Relaxed structures: BeZnSe2

In BeZnSe2, one Se atom in 16 was replaced by S, Cl or I. All runs used one cell of 32 atoms, in which the atoms and the lattice relaxed.

BeZnSe2 (P-4m2), relaxed in r2SCAN+rVV10:
{"group": "P-4m2", "cell": {"a": 3.798, "c": 5.449}, "sites": [["Be", "1c", 0.5, 0.5, 0.5], ["Se", "2g", 0, 0.5, 0.275], ["Zn", "1a", 0, 0, 0]]}

BeZnSe2 (P-4m2), relaxed in HISS:
{"group": "P-4m2", "cell": {"a": 3.801, "c": 5.459}, "sites": [["Be", "1c", 0.5, 0.5, 0.5], ["Se", "2g", 0, 0.5, 0.2758], ["Zn", "1a", 0, 0, 0]]}

S substituting for Se in BeZnSe2 (P-4m2), 1 in 16, relaxed in r2SCAN:
{"group": "Fmm2", "cell": {"a": 15.189, "b": 15.205, "c": 10.901}, "sites": [["Be", "8d", 0.1197, 0, 0.8794], ["Be", "8d", 0.1258, 0, 0.3747], ["Be", "16e", 0.1246, 0.25, 0.8745], ["S", "4a", 0, 0, 0.9866], ["Se", "4a", 0, 0, 0.4876], ["Se", "8b", 0.25, 0.25, 0.4876], ["Se", "8c", 0, 0.2488, 0.9877], ["Se", "8d", 0.2484, 0, 0.9876], ["Se", "16e", 0.1242, 0.1244, 0.7639], ["Se", "16e", 0.1243, 0.1245, 0.2614], ["Zn", "8c", 0, 0.1206, 0.1204], ["Zn", "8c", 0, 0.1256, 0.6248], ["Zn", "16e", 0.2495, 0.1246, 0.6257]]}

S substituting for Se in BeZnSe2 (P-4m2), 1 in 16, relaxed in PBEsol:
{"group": "Fmm2", "cell": {"a": 15.097, "b": 15.113, "c": 10.832}, "sites": [["Be", "8d", 0.1196, 0, 0.8796], ["Be", "8d", 0.1258, 0, 0.3747], ["Be", "16e", 0.1246, 0.25, 0.3744], ["S", "4a", 0, 0, 0.9864], ["Se", "4a", 0, 0, 0.4871], ["Se", "8b", 0.25, 0.25, 0.4872], ["Se", "8c", 0, 0.2488, 0.9873], ["Se", "8d", 0.2483, 0, 0.9871], ["Se", "16e", 0.1242, 0.1245, 0.2617], ["Se", "16e", 0.1242, 0.1243, 0.7643], ["Zn", "8c", 0, 0.1204, 0.1202], ["Zn", "8c", 0, 0.1256, 0.6248], ["Zn", "16e", 0.2495, 0.1246, 0.6257]]}

S substituting for Se in BeZnSe2 (P-4m2), 1 in 16, relaxed in r2SCAN+rVV10:
{"group": "Fmm2", "cell": {"a": 15.133, "b": 15.149, "c": 10.864}, "sites": [["Be", "8d", 0.1197, 0, 0.8794], ["Be", "8d", 0.1258, 0, 0.3747], ["Be", "16e", 0.1246, 0.25, 0.3745], ["S", "4a", 0, 0, 0.9866], ["Se", "4a", 0, 0, 0.4876], ["Se", "8b", 0.25, 0.25, 0.4876], ["Se", "8c", 0, 0.2488, 0.9877], ["Se", "8d", 0.2484, 0, 0.9875], ["Se", "16e", 0.1242, 0.1244, 0.7639], ["Se", "16e", 0.1243, 0.1245, 0.2613], ["Zn", "8c", 0, 0.1205, 0.1203], ["Zn", "8c", 0, 0.1256, 0.6248], ["Zn", "16e", 0.2494, 0.1246, 0.6257]]}

S substituting for Se in BeZnSe2 (P-4m2), 1 in 16, relaxed in HISS:
{"group": "Fmm2", "cell": {"a": 15.146, "b": 15.163, "c": 10.884}, "sites": [["Be", "8d", 0.1196, 0, 0.8794], ["Be", "8d", 0.1258, 0, 0.3747], ["Be", "16e", 0.1246, 0.25, 0.8745], ["S", "4a", 0, 0, 0.9863], ["Se", "4a", 0, 0, 0.4872], ["Se", "8b", 0.25, 0.25, 0.4872], ["Se", "8c", 0, 0.2489, 0.9873], ["Se", "8d", 0.2484, 0, 0.9872], ["Se", "16e", 0.1242, 0.1244, 0.7643], ["Se", "16e", 0.1243, 0.1245, 0.2617], ["Zn", "8c", 0, 0.1207, 0.1204], ["Zn", "8c", 0, 0.1256, 0.6248], ["Zn", "16e", 0.2494, 0.1246, 0.6257]]}

Cl substituting for Se in BeZnSe2 (P-4m2), 1 in 16, relaxed in r2SCAN:
{"group": "Fmm2", "cell": {"a": 15.151, "b": 15.263, "c": 11.007}, "sites": [["Be", "8c", 0, 0.1252, 0.8738], ["Be", "8c", 0, 0.1338, 0.384], ["Be", "16e", 0.2497, 0.1251, 0.3747], ["Cl", "4a", 0, 0, 0.2702], ["Se", "4a", 0, 0, 0.7623], ["Se", "8b", 0.25, 0.25, 0.2629], ["Se", "8c", 0, 0.2498, 0.2621], ["Se", "8d", 0.248, 0, 0.2631], ["Se", "16e", 0.1248, 0.126, 0.9863], ["Se", "16e", 0.1249, 0.1247, 0.4876], ["Zn", "8d", 0.1261, 0, 0.6254], ["Zn", "8d", 0.1302, 0, 0.1165], ["Zn", "16e", 0.1253, 0.2498, 0.6244]]}

Cl substituting for Se in BeZnSe2 (P-4m2), 1 in 16, relaxed in PBEsol:
{"group": "Fmm2", "cell": {"a": 15.067, "b": 15.165, "c": 10.929}, "sites": [["Be", "8c", 0, 0.1254, 0.8736], ["Be", "8c", 0, 0.1306, 0.3821], ["Be", "16e", 0.2497, 0.1253, 0.3749], ["Cl", "4a", 0, 0, 0.272], ["Se", "4a", 0, 0, 0.7626], ["Se", "8b", 0.25, 0.25, 0.263], ["Se", "8c", 0, 0.2492, 0.2626], ["Se", "8d", 0.248, 0, 0.2639], ["Se", "16e", 0.1246, 0.1263, 0.986], ["Se", "16e", 0.125, 0.1246, 0.4875], ["Zn", "8d", 0.1263, 0, 0.6256], ["Zn", "8d", 0.131, 0, 0.1159], ["Zn", "16e", 0.1252, 0.2496, 0.6246]]}

Cl substituting for Se in BeZnSe2 (P-4m2), 1 in 16, relaxed in r2SCAN+rVV10:
{"group": "Fmm2", "cell": {"a": 15.097, "b": 15.224, "c": 10.948}, "sites": [["Be", "8c", 0, 0.1251, 0.874], ["Be", "8c", 0, 0.1349, 0.3842], ["Be", "16e", 0.2498, 0.125, 0.3749], ["Cl", "4a", 0, 0, 0.2669], ["Se", "4a", 0, 0, 0.7622], ["Se", "8b", 0.25, 0.25, 0.263], ["Se", "8c", 0, 0.2497, 0.7617], ["Se", "8d", 0.2482, 0, 0.2633], ["Se", "16e", 0.1246, 0.1259, 0.9869], ["Se", "16e", 0.1249, 0.1246, 0.4875], ["Zn", "8d", 0.1261, 0, 0.6252], ["Zn", "8d", 0.1302, 0, 0.1171], ["Zn", "16e", 0.1254, 0.2496, 0.6241]]}

I substituting for Se in BeZnSe2 (P-4m2), 1 in 16, relaxed in r2SCAN:
{"group": "Fmm2", "cell": {"a": 15.253, "b": 15.409, "c": 11.067}, "sites": [["Be", "8c", 0, 0.1239, 0.8748], ["Be", "8c", 0, 0.1434, 0.3916], ["Be", "16e", 0.2498, 0.1259, 0.3752], ["I", "4a", 0, 0, 0.2554], ["Se", "4a", 0, 0, 0.7633], ["Se", "8b", 0.25, 0.25, 0.2628], ["Se", "8c", 0, 0.2465, 0.7633], ["Se", "8d", 0.2485, 0, 0.7664], ["Se", "16e", 0.1254, 0.1278, 0.9854], ["Se", "16e", 0.1258, 0.1259, 0.4901], ["Zn", "8d", 0.1251, 0, 0.6249], ["Zn", "8d", 0.1473, 0, 0.1038], ["Zn", "16e", 0.1249, 0.2498, 0.1258]]}

I substituting for Se in BeZnSe2 (P-4m2), 1 in 16, relaxed in PBEsol:
{"group": "Fmm2", "cell": {"a": 15.155, "b": 15.289, "c": 10.998}, "sites": [["Be", "8c", 0, 0.124, 0.8747], ["Be", "8c", 0, 0.1415, 0.3902], ["Be", "16e", 0.2497, 0.1259, 0.3752], ["I", "4a", 0, 0, 0.2567], ["Se", "4a", 0, 0, 0.7636], ["Se", "8b", 0.25, 0.25, 0.2632], ["Se", "8c", 0, 0.2468, 0.7634], ["Se", "8d", 0.2486, 0, 0.7669], ["Se", "16e", 0.1252, 0.1281, 0.985], ["Se", "16e", 0.126, 0.1256, 0.4898], ["Zn", "8d", 0.1252, 0, 0.6253], ["Zn", "8d", 0.1466, 0, 0.1044], ["Zn", "16e", 0.1249, 0.25, 0.126]]}

I substituting for Se in BeZnSe2 (P-4m2), 1 in 16, relaxed in r2SCAN+rVV10:
{"group": "Fmm2", "cell": {"a": 15.193, "b": 15.336, "c": 11.028}, "sites": [["Be", "8c", 0, 0.1239, 0.8747], ["Be", "8c", 0, 0.1429, 0.3912], ["Be", "16e", 0.2497, 0.126, 0.375], ["I", "4a", 0, 0, 0.2552], ["Se", "4a", 0, 0, 0.7632], ["Se", "8b", 0.25, 0.25, 0.2627], ["Se", "8c", 0, 0.2466, 0.7632], ["Se", "8d", 0.2485, 0, 0.7663], ["Se", "16e", 0.1253, 0.1279, 0.9854], ["Se", "16e", 0.1259, 0.1258, 0.4901], ["Zn", "8d", 0.125, 0, 0.6251], ["Zn", "8d", 0.1467, 0, 0.1044], ["Zn", "16e", 0.1249, 0.2498, 0.126]]}
